Computed properties of Zr3Hf (Pm-3m)

This crystal was built from Zr3Al (Pm-3m) by replacing Al by Hf.

PBE: plane-wave DFT (VASP), gave the structure
PET-OMat-S: machine-learned potential, relaxed for itself

Computing times, on virtual CPUs of a shared server
Method | k-points | One run
PBE (VASP) | 8×8×8 | not given
r2SCAN (GPAW) | 8×8×8 | 11 min on 2 CPUs
PET-OMat-S | n/a | under 1 s on 1 CPU
One run is the wall time to compute the 4-atom cell from scratch, at fixed geometry with those k-points, plus any analysis of its bands, orbitals and charges, which differs between methods.

PBE: This metal's shear constants change too much with the k-mesh or smearing to give. The plasma energy is the unscreened one, from the bands' slopes on the Fermi surface, which was sampled on a fine grid of its own, and not on the k-mesh. It is not the plasmon's energy, which is shifted by transitions between bands. Among metals that have been measured, Drude fits to optical data mostly come within 10% of such values for simple and noble metals. They are up to about 40% lower for transition metals and their compounds, and lower still for strongly correlated ones. Spin-orbit coupling can matter with Hf: in tests on metals with 5d elements, it lowered the plasma energy by 5% typically and 17% at most. The product ρλ of resistivity and mean free path follows from the Fermi surface alone, which was sampled on a fine grid of its own, and not on the k-mesh. It assumes one mean free path λ for all electrons, and gives neither ρ nor λ by itself. The smaller it is, the less resistivity a thin film's or wire's surfaces add. As a guide to real films it is rough: among metals that have been measured, fits to resistivity against thickness match it for some, and are larger for most, at times tenfold. Spin-orbit coupling can matter with Hf: in tests on W and Pt, it raised ρλ by 10 to 25%.

The crystal is cubic (Pm-3m). Its primitive cell in POSCAR format:
Zr3Hf
1.0
4.5145 0 0
0 4.5145 0
0 0 4.5145
Hf Zr
1 3
Direct
0 0 0
0 0.5 0.5
0.5 0.5 0
0.5 0 0.5

At 0 K, PBE finds no imaginary vibration at the zone centre. In PBE it is unstable against its elements.

Property | PBE | PET-OMat-S
Formation energy (eV/atom) | 0.045 | 0.046
Volume per atom (Å³) | 23.00 | 23.02
Drude plasma energy (mean over directions), in eV | 6.18 | n/a
Resistivity times mean free path, ρλ (mean over directions), in 10⁻¹⁶ Ω m² | 6.3 | n/a

It has no band gap in PBE.